Crystal record: Pr2Fe3Ga9 (Cmcm)

The starting structure is that of Pr2Ru3Ga9 (Cmcm), with Ru replaced by Fe.

VASP relaxed the atoms and the lattice in PBE, with PBE PAW potentials (Fe_pv, Ga_d, Pr_3), a 520 eV cutoff, Gaussian smearing of 0.1 eV and 4×4×3 k-points along the computed cell's own vectors. The spins are collinear and spin–orbit coupling is left out, so no moment has an orbital part. An atom's moment is the part within a sphere round it, so the atoms' moments needn't add up to the cell's. In a test, such moments on V to Ni lay typically 0.2 to 0.4 μB from measured ordered moments. In a test, a search of spin orders like the one below ended with antiparallel spins for three in four known antiferromagnets, and with parallel ones for seven in eight ferromagnets.

Computing times, on virtual CPUs of a shared server
Method | k-points | Work | Runs | Total CPU time
PBE (VASP) | 4×4×3 | 1 cell of 28 atoms, relaxed | 8 | 31 h
A total includes any relaxation, mostly from another method's geometry, and further runs for band edges, spin states, other properties or references, whose cells and meshes can differ.

The 4f electrons of Pr are frozen in the core, as in Pr³⁺, so no computed moment includes theirs. By Hund's rules the free ion has 3.2 μB, from spin and orbit together, and a crystal's field can lower that. The PBE formation energy is against the pure elements, each relaxed by the same method, and has no fitted corrections. In a test on known compounds, such values lay typically 0.05 eV per atom from measured enthalpies, and over 0.18 in one case of ten. It doesn't show whether the crystal is stable against other compounds.

The crystal is orthorhombic (Cmcm). Its 28-atom cell in fractional coordinates:
a, b, c = 7.469, 7.469, 9.853 Å; α, β, γ = 90°, 90°, 60.38°
Fe 0.6726 0.6726 0
Fe 0.3274 0.3274 0
Fe 0.3274 0.3274 0.5
Fe 0.6726 0.6726 0.5
Fe 0 0 0
Fe 0 0 0.5
Ga 0.872 0.128 0.25
Ga 0.128 0.872 0.75
Ga 0.6655 0.0082 0.0681
Ga 0.3345 0.9918 0.9319
Ga 0.3345 0.9918 0.5681
Ga 0.9918 0.3345 0.4319
Ga 0.6655 0.0082 0.4319
Ga 0.0082 0.6655 0.5681
Ga 0.0082 0.6655 0.9319
Ga 0.9918 0.3345 0.0681
Ga 0.6606 0.3394 0.5539
Ga 0.3394 0.6606 0.4461
Ga 0.3394 0.6606 0.0539
Ga 0.6606 0.3394 0.9461
Ga 0.4547 0.3355 0.25
Ga 0.5453 0.6645 0.75
Ga 0.6645 0.5453 0.25
Ga 0.3355 0.4547 0.75
Pr 0.3311 0.9972 0.25
Pr 0.6689 0.0028 0.75
Pr 0.0028 0.6689 0.25
Pr 0.9972 0.3311 0.75

Spin moments in μB, without the 4f electrons of Pr, in the same order of atoms:
PBE: 1.46 1.46 −1.46 −1.46 −1.60 1.60 0.00 0.00 −0.01 −0.01 0.01 0.01 0.01 0.01 −0.01 −0.01 0.02 0.02 −0.02 −0.02 0.00 0.00 0.00 0.00 0.00 0.00 0.00 0.00

Property | Method and value
Net spin moment of the 28-atom cell, without the 4f electrons of Pr | PBE gives 0.00 μB
Formation energy | PBE gives −0.342 eV/atom
Volume | PBE gives 17.07 Å³ per atom

In PBE the state given has antiparallel spins that cancel, and no gap or one of under 0.1 eV. Its spins started with sizes of 3 μB on Fe. The crystal was first relaxed from a start with parallel spins, and two other patterns of signs were then tried at that geometry. The lower lay 14 meV per atom of Fe below the first state, so it was relaxed in its turn and is the one given. The first had parallel spins, with a net moment of 6.39 μB for this cell. An order that wasn't tried may lie lower. The relaxation kept the symmetry of the atoms and their starting spins. Any distortions of under 0.02 Å were then averaged out.